Computed properties of Ta4VCr5 (P4/mmm)

Ta4VCr5 was modelled from Ta4VMn5 (P4/mmm) by replacing Mn by Cr.

r2SCAN: meta-GGA DFT (our DFT code), gave the structure
HSE06: hybrid DFT (our DFT code), at the r2SCAN geometry
PBEsol: plane-wave DFT (our DFT code), relaxed for itself

Computing times, on virtual CPUs of a shared AMD EPYC server
Method | k-points | One run
r2SCAN (our DFT code) | 10×10×2 | 58 s on 1 CPU
r2SCAN (VASP) | 10×10×2 | not given
PBEsol (our DFT code) | 10×10×2 | 40 s on 1 CPU
r2SCAN+rVV10 (our DFT code) | 10×10×2 | 40 s on 1 CPU
HSE06 (our DFT code) | 10×10×2 | 54 s on 6 CPUs
One run is the wall time to compute the 10-atom cell from scratch, at fixed geometry with those k-points, plus any analysis of its bands, orbitals and charges, which differs between methods.

The properties listed below are for a state with no moment on Cr. HSE06 tends to make a metal's bands too wide and its moments too large, so a GGA is often nearer to measurement. The density of states is a broadened average over interpolated bands, and can be 20% or more from the value at the Fermi level itself.

The crystal is tetragonal (P4/mmm). Its primitive cell in JSON:
{"lattice_angstrom": [[-3.0527, 0.0, 0.0], [0.0, -3.0527, 0.0], [0.0, 0.0, 15.216]], "species": ["V", "Cr", "Cr", "Cr", "Cr", "Cr", "Ta", "Ta", "Ta", "Ta"], "fractional": [[0.0, 0.0, 0.0], [0.5, 0.5, 0.5], [0.5, 0.5, 0.0918], [0.5, 0.5, 0.9082], [0.5, 0.5, 0.2958], [0.5, 0.5, 0.7042], [0.0, 0.0, 0.1946], [0.0, 0.0, 0.8054], [0.0, 0.0, 0.3981], [0.0, 0.0, 0.6019]]}

Method | Formation energy (eV/atom) | Volume per atom (Å³) | Bulk modulus (GPa) | Density of states at E_F (states/eV per atom)
r2SCAN | 0.110 | 14.18 | n/a | 1.01
HSE06 | n/a | n/a | n/a | 0.82
PBEsol | −0.013 | 13.91 | 235 | 0.98

It has no band gap in r2SCAN, and the states at the Fermi level are mainly Cr d. It has none in HSE06 either.

At 0 K, PBEsol finds no imaginary vibration at the zone centre. In r2SCAN it is unstable against its elements.